Relaxed structures: CuAlS2

In CuAlS2, every Al atom was replaced by Fe or Ga. Each began in the structure of CuAlS2, and the atoms and the lattice relaxed within its symmetry.

CuAlS2 (P-4m2), relaxed in r2SCAN (VASP):
{"group": "P-4m2", "cell": {"a": 3.706, "c": 5.323}, "sites": [["Al", "1c", 0.5, 0.5, 0.5], ["Cu", "1a", 0, 0, 0], ["S", "2g", 0, 0.5, 0.2532]]}

CuAlS2 (P-4m2), relaxed in PBEsol (GPAW):
{"group": "P-4m2", "cell": {"a": 3.708, "c": 5.285}, "sites": [["Al", "1c", 0.5, 0.5, 0.5], ["Cu", "1a", 0, 0, 0], ["S", "2g", 0, 0.5, 0.249]]}

CuAlS2 (P-4m2), relaxed in LDA (VASP):
{"group": "P-4m2", "cell": {"a": 3.678, "c": 5.219}, "sites": [["Al", "1c", 0.5, 0.5, 0.5], ["Cu", "1a", 0, 0, 0], ["S", "2g", 0, 0.5, 0.2471]]}

CuAlS2 (P-4m2), relaxed in r2SCAN+rVV10 (VASP):
{"group": "P-4m2", "cell": {"a": 3.698, "c": 5.306}, "sites": [["Al", "1c", 0.5, 0.5, 0.5], ["Cu", "1a", 0, 0, 0], ["S", "2g", 0, 0.5, 0.2525]]}

CuAlS2 (P-4m2), relaxed in MS0 (VASP):
{"group": "P-4m2", "cell": {"a": 3.71, "c": 5.319}, "sites": [["Al", "1c", 0.5, 0.5, 0.5], ["Cu", "1a", 0, 0, 0], ["S", "2g", 0, 0.5, 0.2535]]}

CuAlS2 (P-4m2), relaxed in WC (SIESTA):
{"group": "P-4m2", "cell": {"a": 3.718, "c": 5.293}, "sites": [["Al", "1c", 0.5, 0.5, 0.5], ["Cu", "1a", 0, 0, 0], ["S", "2g", 0, 0.5, 0.2481]]}

CuFeS2 (P-4m2), relaxed in r2SCAN (VASP) (doubtful):
{"group": "P-4m2", "cell": {"a": 3.616, "c": 4.978}, "sites": [["Cu", "1a", 0, 0, 0], ["Fe", "1c", 0.5, 0.5, 0.5], ["S", "2g", 0, 0.5, 0.2713]]}

CuFeS2 (P-4m2), relaxed in PBEsol (GPAW) (doubtful):
{"group": "P-4m2", "cell": {"a": 3.598, "c": 4.947}, "sites": [["Cu", "1a", 0, 0, 0], ["Fe", "1c", 0.5, 0.5, 0.5], ["S", "2g", 0, 0.5, 0.2716]]}

CuFeS2 (P-4m2), relaxed in LDA (VASP) (doubtful):
{"group": "P-4m2", "cell": {"a": 3.559, "c": 4.887}, "sites": [["Cu", "1a", 0, 0, 0], ["Fe", "1c", 0.5, 0.5, 0.5], ["S", "2g", 0, 0.5, 0.2708]]}

CuFeS2 (P-4m2), relaxed in MS0 (VASP) (doubtful):
{"group": "P-4m2", "cell": {"a": 3.663, "c": 4.966}, "sites": [["Cu", "1a", 0, 0, 0], ["Fe", "1c", 0.5, 0.5, 0.5], ["S", "2g", 0, 0.5, 0.266]]}

CuFeS2 (P-4m2), relaxed in WC (SIESTA) (doubtful):
{"group": "P-4m2", "cell": {"a": 3.6, "c": 4.95}, "sites": [["Cu", "1a", 0, 0, 0], ["Fe", "1c", 0.5, 0.5, 0.5], ["S", "2g", 0, 0.5, 0.2732]]}

CuGaS2 (P-4m2), relaxed in PBEsol (GPAW):
{"group": "P-4m2", "cell": {"a": 3.73, "c": 5.34}, "sites": [["Cu", "1a", 0, 0, 0], ["Ga", "1c", 0.5, 0.5, 0.5], ["S", "2g", 0, 0.5, 0.241]]}

CuGaS2 (P-4m2), relaxed in LDA (VASP):
{"group": "P-4m2", "cell": {"a": 3.676, "c": 5.266}, "sites": [["Cu", "1a", 0, 0, 0], ["Ga", "1c", 0.5, 0.5, 0.5], ["S", "2g", 0, 0.5, 0.2423]]}

CuGaS2 (P-4m2), relaxed in r2SCAN+rVV10 (VASP):
{"group": "P-4m2", "cell": {"a": 3.706, "c": 5.35}, "sites": [["Cu", "1a", 0, 0, 0], ["Ga", "1c", 0.5, 0.5, 0.5], ["S", "2g", 0, 0.5, 0.2461]]}

CuGaS2 (P-4m2), relaxed in MS0 (VASP):
{"group": "P-4m2", "cell": {"a": 3.717, "c": 5.365}, "sites": [["Cu", "1a", 0, 0, 0], ["Ga", "1c", 0.5, 0.5, 0.5], ["S", "2g", 0, 0.5, 0.2465]]}

CuGaS2 (P-4m2), relaxed in WC (SIESTA):
{"group": "P-4m2", "cell": {"a": 3.732, "c": 5.329}, "sites": [["Cu", "1a", 0, 0, 0], ["Ga", "1c", 0.5, 0.5, 0.5], ["S", "2g", 0, 0.5, 0.2415]]}

CuFeS2 (P-4m2), held on the lattice of CuAlS2, spin-polarized, relaxed in r2SCAN (VASP):
{"group": "P-4m2", "cell": {"a": 3.707, "c": 5.322}, "sites": [["Cu", "1a", 0, 0, 0], ["Fe", "1c", 0.5, 0.5, 0.5], ["S", "2g", 0, 0.5, 0.2482]]}

CuFeS2 (P-4m2), held on the lattice of CuAlS2, spin-polarized, relaxed in PBEsol (GPAW):
{"group": "P-4m2", "cell": {"a": 3.708, "c": 5.284}, "sites": [["Cu", "1a", 0, 0, 0], ["Fe", "1c", 0.5, 0.5, 0.5], ["S", "2g", 0, 0.5, 0.2548]]}

CuFeS2 (P-4m2), held on the lattice of CuAlS2, spin-polarized, relaxed in LDA (VASP) (doubtful):
{"group": "P-4m2", "cell": {"a": 3.678, "c": 5.218}, "sites": [["Cu", "1a", 0, 0, 0], ["Fe", "1c", 0.5, 0.5, 0.5], ["S", "2g", 0, 0.5, 0.2717]]}

CuFeS2 (P-4m2), held on the lattice of CuAlS2, spin-polarized, relaxed in MS0 (VASP):
{"group": "P-4m2", "cell": {"a": 3.71, "c": 5.32}, "sites": [["Cu", "1a", 0, 0, 0], ["Fe", "1c", 0.5, 0.5, 0.5], ["S", "2g", 0, 0.5, 0.2478]]}

CuFeS2 (P-4m2), held on the lattice of CuAlS2, spin-polarized, relaxed in WC (SIESTA):
{"group": "P-4m2", "cell": {"a": 3.718, "c": 5.292}, "sites": [["Cu", "1a", 0, 0, 0], ["Fe", "1c", 0.5, 0.5, 0.5], ["S", "2g", 0, 0.5, 0.2534]]}
